Fe2Co3PdNi2 (Pmm2)

The starting structure is that of Ni3Fe (Pm-3m), with 1/2 of the Ni replaced by Co and 1/6 of the Ni replaced by Pd in one ordered arrangement.

VASP relaxed the cell in PBE, with PBE PAW potentials (Fe, Co, Ni, Pd), a 450 eV cutoff, Gaussian smearing of 0.1 eV. A copy was also relaxed with the machine-learned potential MACE-MPA-0.

Computing times, on virtual CPUs of a shared server
Method | k-points | One run
PBE (VASP) | 10×10×5 | 2.8 min on 4 CPUs
MACE-MPA-0 | n/a | under 1 s on 1 CPU
One run is the wall time to compute the 8-atom cell from scratch, at fixed geometry with those k-points, plus any analysis of its bands, orbitals and charges, which differs between methods.

The density of states is a broadened average over interpolated bands, and can be 20% or more from the value at the Fermi level itself. The spins were started parallel, and another order may lie lower.

Property | PBE | MACE-MPA-0
Formation energy (eV/atom) | −0.020 | −0.009
Spin moment per atom (μB) | 1.51 | n/a
Volume per atom (Å³) | 11.71 | 11.93
Bulk modulus (GPa) | n/a | 182
Density of states at E_F (states/eV per atom) | 0.78 | n/a

It has no band gap in PBE, and the states at the Fermi level are mainly Co d and Ni d.

At 0 K, MACE-MPA-0 finds no imaginary vibration in a supercell of 32 atoms.

The crystal is orthorhombic (Pmm2). Its primitive cell in fractional coordinates:
a, b, c = 3.644, 3.616, 7.11 Å; α, β, γ = 90°, 90°, 90°
Fe 0 0 0.9883
Fe 0 0 0.5101
Co 0 0.5 0.2531
Co 0.5 0.5 0.5105
Co 0.5 0 0.7481
Ni 0.5 0.5 0.9904
Ni 0 0.5 0.7514
Pd 0.5 0 0.2482